Relaxed structures: RbKAlF5

In RbKAlF5, one F atom in 20 (2-fold site) was replaced by H, O or Cl. All runs used one cell of 32 atoms, in which the atoms and the lattice relaxed.

RbKAlF5 (Pmmm), relaxed in HSE06:
{"group": "Pmmm", "cell": {"a": 3.738, "b": 5.965, "c": 6.296}, "sites": [["Al", "1d", 0.5, 0, 0.5], ["F", "1c", 0, 0, 0.5], ["F", "4v", 0.5, 0.2127, 0.2998], ["K", "1g", 0, 0.5, 0.5], ["Rb", "1a", 0, 0, 0]]}

RbKAlF5 (Pmmm), relaxed in r2SCAN+D3(BJ):
{"group": "Pmmm", "cell": {"a": 3.711, "b": 5.825, "c": 6.175}, "sites": [["Al", "1d", 0.5, 0, 0.5], ["F", "1c", 0, 0, 0.5], ["F", "4v", 0.5, 0.2177, 0.2962], ["K", "1g", 0, 0.5, 0.5], ["Rb", "1a", 0, 0, 0]]}

RbKAlF5 (Pmmm), relaxed in LC-ωPBE:
{"group": "Pmmm", "cell": {"a": 3.747, "b": 5.981, "c": 6.298}, "sites": [["Al", "1d", 0.5, 0, 0.5], ["F", "1c", 0, 0, 0.5], ["F", "4v", 0.5, 0.2126, 0.2994], ["K", "1g", 0, 0.5, 0.5], ["Rb", "1a", 0, 0, 0]]}

H substituting for F (2-fold site) in RbKAlF5 (Pmmm), 1 in 20, relaxed in HSE06:
{"group": "Fmmm", "cell": {"a": 11.955, "b": 12.622, "c": 14.8}, "sites": [["Al", "8i", 0, 0, 0.1204], ["Al", "8i", 0, 0, 0.3735], ["F", "4b", 0, 0, 0.5], ["F", "8i", 0, 0, 0.2474], ["F", "32p", 0.1061, 0.0998, 0.3736], ["F", "32p", 0.1063, 0.1, 0.1212], ["H", "4a", 0, 0, 0], ["K", "8d", 0.25, 0, 0.25], ["K", "8g", 0.2491, 0, 0.5], ["Rb", "8c", 0, 0.25, 0.25], ["Rb", "8h", 0, 0.249, 0.5]]}

H substituting for F (2-fold site) in RbKAlF5 (Pmmm), 1 in 20, relaxed in PBEsol:
{"group": "Fmmm", "cell": {"a": 11.813, "b": 12.432, "c": 14.765}, "sites": [["Al", "8i", 0, 0, 0.1201], ["Al", "8i", 0, 0, 0.3734], ["F", "4b", 0, 0, 0.5], ["F", "8i", 0, 0, 0.2472], ["F", "32p", 0.1079, 0.1017, 0.3735], ["F", "32p", 0.108, 0.1019, 0.121], ["H", "4a", 0, 0, 0], ["K", "8d", 0.25, 0, 0.25], ["K", "8g", 0.249, 0, 0.5], ["Rb", "8c", 0, 0.25, 0.25], ["Rb", "8h", 0, 0.2489, 0.5]]}

H substituting for F (2-fold site) in RbKAlF5 (Pmmm), 1 in 20, relaxed in r2SCAN:
{"group": "Fmmm", "cell": {"a": 11.79, "b": 12.489, "c": 14.71}, "sites": [["Al", "8i", 0, 0, 0.12], ["Al", "8i", 0, 0, 0.3734], ["F", "4b", 0, 0, 0.5], ["F", "8i", 0, 0, 0.2472], ["F", "32p", 0.1077, 0.1009, 0.3736], ["F", "32p", 0.1078, 0.1011, 0.1211], ["H", "4a", 0, 0, 0], ["K", "8d", 0.25, 0, 0.25], ["K", "8g", 0.2485, 0, 0.5], ["Rb", "8c", 0, 0.25, 0.25], ["Rb", "8h", 0, 0.2485, 0.5]]}

H substituting for F (2-fold site) in RbKAlF5 (Pmmm), 1 in 20, relaxed in r2SCAN+D3(BJ):
{"group": "Fmmm", "cell": {"a": 11.685, "b": 12.395, "c": 14.673}, "sites": [["Al", "8i", 0, 0, 0.1199], ["Al", "8i", 0, 0, 0.3734], ["F", "4b", 0, 0, 0.5], ["F", "8i", 0, 0, 0.2472], ["F", "32p", 0.1086, 0.1016, 0.3736], ["F", "32p", 0.1087, 0.1017, 0.1211], ["H", "4a", 0, 0, 0], ["K", "8d", 0.25, 0, 0.25], ["K", "8g", 0.2484, 0, 0.5], ["Rb", "8c", 0, 0.25, 0.25], ["Rb", "8h", 0, 0.2484, 0.5]]}

H substituting for F (2-fold site) in RbKAlF5 (Pmmm), 1 in 20, relaxed in LC-ωPBE:
{"group": "Fmmm", "cell": {"a": 11.985, "b": 12.625, "c": 14.82}, "sites": [["Al", "8i", 0, 0, 0.1199], ["Al", "8i", 0, 0, 0.3734], ["F", "4b", 0, 0, 0.5], ["F", "8i", 0, 0, 0.2471], ["F", "32p", 0.1061, 0.1, 0.3735], ["F", "32p", 0.1062, 0.1002, 0.1209], ["H", "4a", 0, 0, 0], ["K", "8d", 0.25, 0, 0.25], ["K", "8g", 0.249, 0, 0.5], ["Rb", "8c", 0, 0.25, 0.25], ["Rb", "8h", 0, 0.2489, 0.5]]}

O substituting for F (2-fold site) in RbKAlF5 (Pmmm), 1 in 20, spin-polarized, relaxed in HSE06:
{"group": "Fmmm", "cell": {"a": 11.919, "b": 12.627, "c": 15.018}, "sites": [["Al", "8i", 0, 0, 0.1269], ["Al", "8i", 0, 0, 0.3755], ["F", "4b", 0, 0, 0.5], ["F", "8i", 0, 0, 0.251], ["F", "32p", 0.1062, 0.1006, 0.1268], ["F", "32p", 0.1064, 0.0998, 0.3756], ["K", "8d", 0.25, 0, 0.25], ["K", "8g", 0.2483, 0, 0], ["O", "4a", 0, 0, 0], ["Rb", "8c", 0, 0.25, 0.25], ["Rb", "8h", 0, 0.2475, 0.5]]}

O substituting for F (2-fold site) in RbKAlF5 (Pmmm), 1 in 20, spin-polarized, relaxed in PBEsol:
{"group": "Fmmm", "cell": {"a": 11.772, "b": 12.44, "c": 14.942}, "sites": [["Al", "8i", 0, 0, 0.1249], ["Al", "8i", 0, 0, 0.375], ["F", "4b", 0, 0, 0.5], ["F", "8i", 0, 0, 0.25], ["F", "32p", 0.1082, 0.1017, 0.375], ["F", "32p", 0.1082, 0.1028, 0.126], ["K", "8d", 0.25, 0, 0.25], ["K", "8g", 0.248, 0, 0], ["O", "4a", 0, 0, 0], ["Rb", "8c", 0, 0.25, 0.25], ["Rb", "8h", 0, 0.2475, 0.5]]}

O substituting for F (2-fold site) in RbKAlF5 (Pmmm), 1 in 20, spin-polarized, relaxed in r2SCAN:
{"group": "Fmmm", "cell": {"a": 11.745, "b": 12.481, "c": 14.926}, "sites": [["Al", "8i", 0, 0, 0.1263], ["Al", "8i", 0, 0, 0.3753], ["F", "4b", 0, 0, 0.5], ["F", "8i", 0, 0, 0.2507], ["F", "32p", 0.108, 0.1019, 0.1266], ["F", "32p", 0.108, 0.101, 0.3754], ["K", "8d", 0.25, 0, 0.25], ["K", "8g", 0.2487, 0, 0], ["O", "4a", 0, 0, 0], ["Rb", "8c", 0, 0.25, 0.25], ["Rb", "8h", 0, 0.248, 0.5]]}

O substituting for F (2-fold site) in RbKAlF5 (Pmmm), 1 in 20, spin-polarized, relaxed in r2SCAN+D3(BJ):
{"group": "Fmmm", "cell": {"a": 11.639, "b": 12.382, "c": 14.894}, "sites": [["Al", "8i", 0, 0, 0.1262], ["Al", "8i", 0, 0, 0.3753], ["F", "4b", 0, 0, 0.5], ["F", "8i", 0, 0, 0.2507], ["F", "32p", 0.1089, 0.1026, 0.1265], ["F", "32p", 0.1089, 0.1017, 0.3753], ["K", "8d", 0.25, 0, 0.25], ["K", "8g", 0.249, 0, 0], ["O", "4a", 0, 0, 0], ["Rb", "8c", 0, 0.25, 0.25], ["Rb", "8h", 0, 0.2483, 0.5]]}

O substituting for F (2-fold site) in RbKAlF5 (Pmmm), 1 in 20, spin-polarized, relaxed in LC-ωPBE:
{"group": "Fmmm", "cell": {"a": 11.95, "b": 12.629, "c": 15.061}, "sites": [["Al", "8i", 0, 0, 0.1271], ["Al", "8i", 0, 0, 0.3756], ["F", "4b", 0, 0, 0.5], ["F", "8i", 0, 0, 0.2512], ["F", "32p", 0.1062, 0.1008, 0.1269], ["F", "32p", 0.1063, 0.1001, 0.3756], ["K", "8d", 0.25, 0, 0.25], ["K", "8g", 0.2484, 0, 0], ["O", "4a", 0, 0, 0], ["Rb", "8c", 0, 0.25, 0.25], ["Rb", "8h", 0, 0.2475, 0.5]]}

Cl substituting for F (2-fold site) in RbKAlF5 (Pmmm), 1 in 20, relaxed in HSE06:
{"group": "Fmmm", "cell": {"a": 12.068, "b": 12.705, "c": 15.961}, "sites": [["Al", "8i", 0, 0, 0.1511], ["Al", "8i", 0, 0, 0.3825], ["Cl", "4a", 0, 0, 0], ["F", "4b", 0, 0, 0.5], ["F", "8i", 0, 0, 0.2657], ["F", "32p", 0.1044, 0.0987, 0.1467], ["F", "32p", 0.1051, 0.0993, 0.3831], ["K", "8d", 0.25, 0, 0.25], ["K", "8g", 0.2423, 0, 0.5], ["Rb", "8c", 0, 0.25, 0.25], ["Rb", "8h", 0, 0.2456, 0.5]]}

Cl substituting for F (2-fold site) in RbKAlF5 (Pmmm), 1 in 20, relaxed in PBEsol:
{"group": "Fmmm", "cell": {"a": 11.918, "b": 12.511, "c": 15.883}, "sites": [["Al", "8i", 0, 0, 0.1494], ["Al", "8i", 0, 0, 0.382], ["Cl", "4a", 0, 0, 0], ["F", "4b", 0, 0, 0.5], ["F", "8i", 0, 0, 0.2648], ["F", "32p", 0.1063, 0.1007, 0.1455], ["F", "32p", 0.1068, 0.1013, 0.3827], ["K", "8d", 0.25, 0, 0.25], ["K", "8g", 0.2422, 0, 0.5], ["Rb", "8c", 0, 0.25, 0.25], ["Rb", "8h", 0, 0.2453, 0.5]]}

Cl substituting for F (2-fold site) in RbKAlF5 (Pmmm), 1 in 20, relaxed in r2SCAN:
{"group": "Fmmm", "cell": {"a": 11.896, "b": 12.559, "c": 15.839}, "sites": [["Al", "8i", 0, 0, 0.1496], ["Al", "8i", 0, 0, 0.3818], ["Cl", "4a", 0, 0, 0], ["F", "4b", 0, 0, 0.5], ["F", "8i", 0, 0, 0.2646], ["F", "32p", 0.1062, 0.1, 0.1454], ["F", "32p", 0.1066, 0.1005, 0.3823], ["K", "8d", 0.25, 0, 0.25], ["K", "8g", 0.2426, 0, 0.5], ["Rb", "8c", 0, 0.25, 0.25], ["Rb", "8h", 0, 0.2457, 0.5]]}

Cl substituting for F (2-fold site) in RbKAlF5 (Pmmm), 1 in 20, relaxed in r2SCAN+D3(BJ):
{"group": "Fmmm", "cell": {"a": 11.781, "b": 12.453, "c": 15.783}, "sites": [["Al", "8i", 0, 0, 0.1488], ["Al", "8i", 0, 0, 0.3815], ["Cl", "4a", 0, 0, 0], ["F", "4b", 0, 0, 0.5], ["F", "8i", 0, 0, 0.264], ["F", "32p", 0.1072, 0.1008, 0.1445], ["F", "32p", 0.1076, 0.1012, 0.3818], ["K", "8d", 0.25, 0, 0.25], ["K", "8g", 0.2431, 0, 0.5], ["Rb", "8c", 0, 0.25, 0.25], ["Rb", "8h", 0, 0.2461, 0.5]]}

Cl substituting for F (2-fold site) in RbKAlF5 (Pmmm), 1 in 20, relaxed in LC-ωPBE:
{"group": "Fmmm", "cell": {"a": 12.089, "b": 12.704, "c": 15.961}, "sites": [["Al", "8i", 0, 0, 0.15], ["Al", "8i", 0, 0, 0.3822], ["Cl", "4a", 0, 0, 0], ["F", "4b", 0, 0, 0.5], ["F", "8i", 0, 0, 0.265], ["F", "32p", 0.1045, 0.099, 0.1458], ["F", "32p", 0.1051, 0.0995, 0.3827], ["K", "8d", 0.25, 0, 0.25], ["K", "8g", 0.2429, 0, 0.5], ["Rb", "8c", 0, 0.25, 0.25], ["Rb", "8h", 0, 0.2459, 0.5]]}
